Relaxed structures: Ge4P2BrCl

A uniaxial stress strained a sheet of Ge4P2BrCl in its plane, at right angles to a shortest lattice vector. Positive strain is tensile. The atoms and the rest of the lattice relaxed, so that the only stress is the imposed one.

A sheet of Ge4P2BrCl, +1.5% uniaxial strain in its plane, at right angles to a shortest lattice vector, relaxed in PBEsol (GPAW):
8
Lattice="4.4945 0 0 0 3.6931 0 0 0 21.367" pbc="T T F"
Cl 0.178 0 6.596
Ge 1.487 1.847 7.702
Ge 2.909 0 9.425
P 4.434 1.847 9.617
P 2.191 0 11.714
Ge 0.665 1.847 11.901
Ge 3.762 0 13.616
Br 2.353 1.847 14.896

A sheet of Ge4P2BrCl, +3% uniaxial strain in its plane, at right angles to a shortest lattice vector, relaxed in PBEsol (GPAW):
8
Lattice="4.561 0 0 0 3.6869 0 0 0 21.367" pbc="T T F"
Cl 0.195 0 6.606
Ge 1.496 1.843 7.72
Ge 2.961 0 9.427
P 4.492 1.843 9.623
P 2.216 0 11.709
Ge 0.683 1.843 11.901
Ge 3.802 0 13.598
Br 2.398 1.843 14.885

A sheet of Ge4P2BrCl, +6% uniaxial strain in its plane, at right angles to a shortest lattice vector, relaxed in PBEsol (GPAW):
8
Lattice="4.6938 0 0 0 3.6772 0 0 0 21.367" pbc="T T F"
Cl 0.233 0 6.622
Ge 1.513 1.839 7.755
Ge 3.063 0 9.43
P 4.607 1.839 9.635
P 2.264 0 11.697
Ge 0.718 1.839 11.9
Ge 3.881 0 13.563
Br 2.496 1.839 14.866

A sheet of Ge4P2BrCl, +6% uniaxial strain in its plane, at right angles to a shortest lattice vector, other dimensions held, relaxed in PBEsol (GPAW):
8
Lattice="4.6938 0 0 0 3.701 0 0 0 21.367" pbc="T T F"
Cl 0.241 0 6.631
Ge 1.51 1.85 7.761
Ge 3.063 0 9.429
P 4.601 1.85 9.637
P 2.258 0 11.695
Ge 0.718 1.85 11.9
Ge 3.88 0 13.557
Br 2.505 1.85 14.858
